NbMnMoP3 (R3)

This crystal was modelled from NbWMoP3 (R3; itself made from MoP by substitution) by replacing W by Mn.

The geometry is from PBEsol (VASP, 500 eV cutoff) under symmetry constraints. Values from the machine-learned potential MACE-MPA-0 follow a separate relaxation.

Computing times, on virtual CPUs of a shared server
Method | k-points | One run
PBEsol (VASP) | 9×9×9 | 1.8 min on 1 CPU
r2SCAN (VASP) | 9×9×9 | 1.9 min on 2 CPUs
MACE-MPA-0 | n/a | under 1 s on 1 CPU
One run is the wall time to compute the 6-atom cell from scratch, at fixed geometry with those k-points, plus any analysis of its bands, orbitals and charges, which differs between methods.

The properties listed below are for a state with no moment on Mn. The formation energy's elemental references include antiferromagnetic fcc Mn and orthorhombic P. The plasma energy is the unscreened one, from the bands' slopes on the Fermi surface, which was sampled on a fine grid of its own, and not on the k-mesh. It is not the plasmon's energy, which is shifted by transitions between bands. Among metals that have been measured, Drude fits to optical data mostly come within 10% of such values for simple and noble metals. They are up to about 40% lower for transition metals and their compounds, and lower still for strongly correlated ones. The mean over directions is a root mean square. The product ρλ of resistivity and mean free path follows from the Fermi surface alone, which was sampled on a fine grid of its own, and not on the k-mesh. It assumes one mean free path λ for all electrons, and gives neither ρ nor λ by itself. The smaller it is, the less resistivity a thin film's or wire's surfaces add. As a guide to real films it is rough: among metals that have been measured, fits to resistivity against thickness match it for some, and are larger for most, at times tenfold. The mean over directions is a harmonic one, and can be far from the value in any one direction: here the values in the basal plane and along c differ by a factor of up to 1.9.

data_NbMnMoP3
_symmetry_space_group_name_H-M 'R3'
_symmetry_Int_Tables_number 146
_cell_length_a 5.516
_cell_length_b 5.516
_cell_length_c 9.441
_cell_angle_alpha 90
_cell_angle_beta 90
_cell_angle_gamma 120
loop_
_atom_site_label
_atom_site_fract_x
_atom_site_fract_y
_atom_site_fract_z
P1 0.318 0.3285 0.1669
Nb1 0 0 0.6687
Mo1 0 0 0.9979
Mn1 0 0 0.3328

At 0 K, MACE-MPA-0 finds no imaginary vibration in a supercell of 48 atoms.

Property | Method and value
Formation energy (eV/atom) | PBEsol gives −0.714, MACE-MPA-0 gives −0.622
Volume per atom (Å³) | PBEsol gives 13.82, MACE-MPA-0 gives 14.22
Drude plasma energy (mean over directions), in eV | PBEsol gives 3.58
Resistivity times mean free path, ρλ (mean over directions), in 10⁻¹⁶ Ω m² | PBEsol gives 15.8

It has no band gap in PBEsol, and the states at the Fermi level are mainly Mn d and Mo d.